Relaxed structures: Ti2TaSi2

Films of Ti2TaSi2 were cut with (100) or (101) faces. Each has the bulk's composition, and bare surfaces. Indices refer to the conventional cell of the ordered crystal (P4/mbm). The in-plane lattice was held at the bulk's, and all atoms relaxed.

Ti2TaSi2 (P4/mbm), relaxed in PBEsol (GPAW):
{"group": "P4/mbm", "cell": {"a": 6.67, "c": 3.367}, "sites": [["Si", "4h", 0.1265, 0.3735, 0.5], ["Ta", "2b", 0, 0, 0.5], ["Ti", "4g", 0.1727, 0.6727, 0]]}

The (100) surface of Ti2TaSi2 (P4/mbm), 10.0 Å film, relaxed in r2SCAN (VASP):
15
Lattice="6.6826 0 0 0 3.4108 0 0 0 21.9678" pbc="T T F"
Ti 4.606 0 6.647
Si 2.535 1.705 6.728
Ta 0.023 1.705 7.631
Si 4.19 1.705 8.478
Ti 2.208 0 8.806
Ti 5.524 0 9.835
Si 0.835 1.705 10.123
Ta 3.341 1.705 10.984
Si 5.848 1.705 11.845
Ti 1.159 0 12.133
Ti 4.474 0 13.162
Si 2.493 1.705 13.489
Ta 6.659 1.705 14.336
Si 4.147 1.705 15.24
Ti 2.076 0 15.321

The (100) surface of Ti2TaSi2 (P4/mbm), 10.0 Å film, relaxed in PBEsol (GPAW):
15
Lattice="6.6703 0 0 0 3.3671 0 0 0 21.9678" pbc="T T F"
Ti 4.624 0 6.651
Si 2.528 1.684 6.716
Ta 0.026 1.684 7.643
Si 4.181 1.684 8.482
Ti 2.205 0 8.806
Ti 5.514 0 9.837
Si 0.839 1.684 10.124
Ta 3.335 1.684 10.984
Si 5.831 1.684 11.843
Ti 1.156 0 12.131
Ti 4.465 0 13.162
Si 2.489 1.684 13.486
Ta 6.644 1.684 14.325
Ti 2.046 0 15.317
Si 4.142 1.684 15.251

The (101) surface of Ti2TaSi2 (P4/mbm), 9.0 Å film, relaxed in r2SCAN (VASP):
30
Lattice="6.6826 0 0 0 7.5026 0 0 0 21.5428" pbc="T T F"
Si 2.44 5.975 6.546
Ti 5.434 2.085 6.652
Si 4.138 0 7.175
Ta 6.672 6.694 7.169
Ti 1.134 4.121 7.614
Si 0.919 1.503 7.881
Ti 4.49 4.963 7.967
Ta 3.378 2.228 8.529
Si 5.872 2.986 8.915
Ti 2.196 7.047 9.004
Ti 5.512 0.413 9.454
Si 2.53 4.474 9.645
Ta 0.02 5.238 10.006
Si 4.19 5.966 10.399
Ti 1.196 2.478 10.507
Ti 4.537 3.448 11.036
Si 0.848 7.463 11.144
Ta 3.361 0.688 11.537
Si 5.871 1.452 11.897
Ti 2.17 5.513 12.089
Ti 5.537 6.382 12.539
Si 2.531 2.94 12.627
Ta 0.036 3.698 13.013
Ti 1.149 0.963 13.576
Si 4.26 4.423 13.662
Ti 4.475 1.805 13.929
Si 0.796 5.926 14.367
Ta 3.331 6.735 14.374
Ti 2.093 3.841 14.891
Si 5.781 7.454 14.996

The (101) surface of Ti2TaSi2 (P4/mbm), 9.0 Å film, relaxed in PBEsol (GPAW):
30
Lattice="6.6703 0 0 0 7.472 0 0 0 21.5428" pbc="T T F"
Si 2.435 5.923 6.59
Ti 5.423 2.068 6.685
Ta 6.653 6.625 7.215
Si 4.134 7.46 7.223
Ti 1.125 4.077 7.637
Si 0.924 1.473 7.886
Ti 4.486 4.928 8.003
Ta 3.37 2.211 8.543
Si 5.859 2.96 8.939
Ti 2.192 7.01 9.025
Ti 5.507 0.405 9.466
Si 2.521 4.448 9.655
Ta 0.018 5.21 10.012
Si 4.184 5.945 10.403
Ti 1.196 2.462 10.502
Ti 4.531 3.44 11.041
Si 0.849 7.429 11.14
Ta 3.354 0.691 11.531
Si 5.856 1.453 11.888
Ti 2.171 5.497 12.077
Ti 5.527 6.364 12.517
Si 2.524 2.942 12.604
Ta 0.035 3.691 13
Ti 1.151 0.973 13.54
Si 4.26 4.429 13.657
Ti 4.46 1.825 13.906
Si 0.799 5.914 14.319
Ta 3.318 6.749 14.328
Ti 2.088 3.833 14.858
Si 5.77 7.451 14.953
